Relaxed structures: Sn4Se5S3

In Sn4Se5S3, one S atom in 6 (site 1 of 3) was replaced by N, Br or Sb. All runs used one cell of 24 atoms, in which the atoms and the lattice relaxed.

N substituting for S (site 1 of 3) in Sn4Se5S3 (Cm), 1 in 6, relaxed in r2SCAN (VASP):
24
Lattice="-5.1652 -5.1652 0 -0.1006 5.2658 -5.28 5.5924 -5.5924 -10.7864" pbc="T T T"
Se 1.661 -4.103 -12.159
Se 4.103 -1.661 -12.159
Sn 1.65 -6.816 -12.068
Sn -1.094 -4.072 -11.897
N -0.683 -4.482 -9.825
Se 1.668 -6.833 -9.39
Sn -1.059 -6.559 -9.416
Sn 1.394 -4.107 -9.416
S 1.487 -1.487 -9.305
S 3.999 -3.999 -9.239
Se -1.042 -6.586 -6.658
Se 1.42 -4.123 -6.658
Se -1.284 -1.391 -6.708
Sn 1.429 -1.429 -6.732
Se 1.391 1.284 -6.708
Sn -1.311 1.311 -6.643
S -1.244 1.244 -4.066
Sn -3.839 -3.895 -3.99
Se 1.411 -1.412 -4.015
Sn -1.271 -1.326 -3.99
S -1.276 -3.889 -3.939
S -3.838 -1.327 -3.9
Se -3.912 -3.933 -1.285
Se -1.232 -1.253 -1.285

N substituting for S (site 1 of 3) in Sn4Se5S3 (Cm), 1 in 6, relaxed in PBEsol (VASP):
24
Lattice="-5.0515 -5.0515 0 -0.1404 5.1919 -5.2473 5.5737 -5.5737 -10.7365" pbc="T T T"
Se 1.738 -4.032 -12.128
Se 4.032 -1.738 -12.128
Sn 1.697 -6.749 -11.99
Sn -1.031 -4.021 -11.835
N -0.665 -4.386 -9.761
Sn -0.99 -6.455 -9.381
Sn 1.404 -4.061 -9.381
Se 1.736 -6.787 -9.319
S 1.463 -1.463 -9.272
S 3.995 -3.995 -9.201
Se -1.281 -1.403 -6.682
Sn 1.435 -1.435 -6.695
Se 1.403 1.281 -6.682
Se -0.924 -6.46 -6.624
Se 1.408 -4.127 -6.624
Sn -1.3 1.3 -6.607
Sn -3.755 -3.812 -3.964
Se 1.431 -1.431 -3.976
Sn -1.239 -1.297 -3.964
S -1.257 1.257 -4.034
S -1.203 -3.848 -3.929
S -3.787 -1.264 -3.878
Se -3.858 -3.887 -1.26
Se -1.164 -1.194 -1.26

Br substituting for S (site 1 of 3) in Sn4Se5S3 (Cm), 1 in 6, relaxed in r2SCAN (VASP):
24
Lattice="-5.3735 -5.3735 0 -0.0376 5.4111 -5.3965 5.4299 -5.4299 -10.7729" pbc="T T T"
Sn -1.345 -4.028 -12.256
Sn 1.397 -6.77 -12.16
Se 1.357 -4.014 -12.129
Se 4.014 -1.357 -12.129
Sn -1.324 -6.876 -9.432
Se 1.374 -6.747 -9.413
S 4.063 -4.063 -9.429
Br -1.406 -3.967 -9.365
Sn 1.503 -4.049 -9.432
S 1.454 -1.454 -9.382
Se -1.381 -1.336 -6.763
Se 1.336 1.381 -6.763
Se -1.296 -6.725 -6.733
Se 1.351 -4.078 -6.733
Sn 1.338 -1.338 -6.75
Sn -1.382 1.382 -6.743
S -1.289 1.289 -4.129
Sn -4.043 -4.003 -4.043
S -1.439 -3.934 -3.963
S -3.982 -1.391 -3.979
Sn -1.371 -1.331 -4.043
Se 1.347 -1.347 -4.04
Se -4.069 -4.039 -1.329
Se -1.335 -1.304 -1.329

Br substituting for S (site 1 of 3) in Sn4Se5S3 (Cm), 1 in 6, relaxed in PBEsol (VASP):
24
Lattice="-5.3155 -5.3155 0 -0.0417 5.3572 -5.3411 5.3887 -5.3887 -10.6709" pbc="T T T"
Sn -1.325 -3.991 -12.131
Sn 1.398 -6.713 -12.046
Se 1.371 -3.963 -12.03
Se 3.963 -1.371 -12.03
S 4.051 -4.051 -9.355
Sn -1.294 -6.812 -9.339
Se 1.397 -6.713 -9.304
Sn 1.497 -4.021 -9.339
Br -1.396 -3.92 -9.256
S 1.434 -1.434 -9.308
Se -1.39 -1.342 -6.718
Sn 1.326 -1.326 -6.685
Sn -1.371 1.371 -6.678
Se 1.342 1.39 -6.718
Se -1.254 -6.64 -6.647
Se 1.324 -4.062 -6.647
S -1.294 1.294 -4.072
Sn -4 -3.961 -4.005
S -3.957 -1.359 -3.959
Se 1.356 -1.356 -3.981
Sn -1.355 -1.316 -4.005
S -1.406 -3.909 -3.944
Se -4.048 -4.017 -1.298
Se -1.298 -1.268 -1.298

Sb substituting for S (site 1 of 3) in Sn4Se5S3 (Cm), 1 in 6, relaxed in r2SCAN (VASP):
24
Lattice="-5.4074 -5.4074 0 0.0228 5.3846 -5.2916 5.5452 -5.5452 -10.768" pbc="T T T"
Sn -1.186 -4.222 -12.183
Se 1.523 -4.192 -12.211
Se 4.192 -1.523 -12.211
Sn 1.509 -6.917 -12.102
Sn -1.308 -6.827 -9.462
Sn 1.419 -4.099 -9.462
Se 1.454 -6.862 -9.415
S 4.011 -4.011 -9.422
S 1.495 -1.495 -9.293
Sb -1.476 -3.932 -9.225
Sn 1.467 -1.467 -6.703
Se -1.269 -1.421 -6.682
Se 1.421 1.269 -6.682
Se -1.235 -6.858 -6.649
Se 1.45 -4.172 -6.649
Sn -1.301 1.301 -6.629
S -1.214 1.214 -4.05
Sn -4.003 -4.085 -3.972
Sn -1.322 -1.404 -3.972
Se 1.401 -1.401 -3.984
S -1.403 -4.004 -3.92
S -3.929 -1.479 -3.928
Se -4.038 -4.085 -1.281
Se -1.322 -1.37 -1.281

Sb substituting for S (site 1 of 3) in Sn4Se5S3 (Cm), 1 in 6, relaxed in PBEsol (VASP):
24
Lattice="-5.3359 -5.3359 0 0.0115 5.3244 -5.2059 5.5031 -5.5031 -10.6023" pbc="T T T"
Sn -1.129 -4.207 -12.017
Se 1.565 -4.136 -12.032
Se 4.136 -1.565 -12.032
Sn 1.527 -6.863 -11.89
Sn -1.274 -6.728 -9.296
Sn 1.392 -4.062 -9.296
S 3.984 -3.984 -9.315
Se 1.467 -6.803 -9.2
S 1.464 -1.464 -9.177
Sb -1.565 -3.771 -9.11
Sn 1.47 -1.47 -6.592
Se -1.259 -1.446 -6.626
Se 1.446 1.259 -6.626
Se -1.164 -6.783 -6.492
Se 1.447 -4.172 -6.492
Sn -1.28 1.28 -6.549
S -1.222 1.222 -3.98
Sn -3.951 -4.024 -3.914
S -1.362 -3.974 -3.902
S -3.903 -1.433 -3.887
Sn -1.312 -1.385 -3.914
Se 1.407 -1.407 -3.883
Se -3.996 -4.067 -1.23
Se -1.269 -1.34 -1.23
